Relaxed structures: Fe6AlSn

One point defect at a time was put into Fe6AlSn: Fe vacancy (next to 8 Fe); Sn vacancy; B interstitial. The perfect cell has 32 atoms. Its lattice was held, and the atoms relaxed.

A neutral Fe vacancy (next to 8 Fe) in Fe6AlSn (P4/mmm), 32-atom cell, spin-polarized, relaxed in PBEsol:
{"group": "I4/mmm", "cell": {"a": 8.093, "c": 11.835}, "sites": [["Al", "8h", 0.2422, 0.2422, 0], ["Fe", "2a", 0, 0, 0], ["Fe", "4c", 0, 0.5, 0], ["Fe", "8f", 0.25, 0.25, 0.25], ["Fe", "16n", 0, 0.2419, 0.3893], ["Fe", "16n", 0, 0.2513, 0.1198], ["Sn", "4d", 0, 0.5, 0.25], ["Sn", "4e", 0, 0, 0.249]]}

A neutral Sn vacancy in Fe6AlSn (P4/mmm), 32-atom cell, spin-polarized, relaxed in PBEsol:
{"group": "I4/mmm", "cell": {"a": 8.093, "c": 11.835}, "sites": [["Al", "8f", 0.25, 0.25, 0.25], ["Fe", "4d", 0, 0.5, 0.25], ["Fe", "4e", 0, 0, 0.2557], ["Fe", "8h", 0.2451, 0.2451, 0.5], ["Fe", "16n", 0, 0.2239, 0.1175], ["Fe", "16n", 0, 0.2527, 0.3667], ["Sn", "2b", 0, 0, 0.5], ["Sn", "4c", 0, 0.5, 0]]}

A neutral B interstitial in Fe6AlSn (P4/mmm), 32-atom cell, spin-polarized, relaxed in PBEsol:
{"group": "I4mm", "cell": {"a": 8.093, "c": 11.835}, "sites": [["Al", "2a", 0, 0, 0.219], ["Al", "2a", 0, 0, 0.7578], ["Al", "4b", 0, 0.5, 0.2621], ["B", "2a", 0, 0, 0.3889], ["Fe", "2a", 0, 0, 0.0003], ["Fe", "2a", 0, 0, 0.5454], ["Fe", "4b", 0, 0.5, 0.4978], ["Fe", "8c", 0.2499, 0.2499, 0.2529], ["Fe", "8d", 0, 0.2392, 0.3668], ["Fe", "8d", 0, 0.2477, 0.8732], ["Fe", "8d", 0, 0.2588, 0.6404], ["Fe", "8d", 0, 0.2637, 0.1313], ["Sn", "8c", 0.247, 0.247, 0.5027]]}
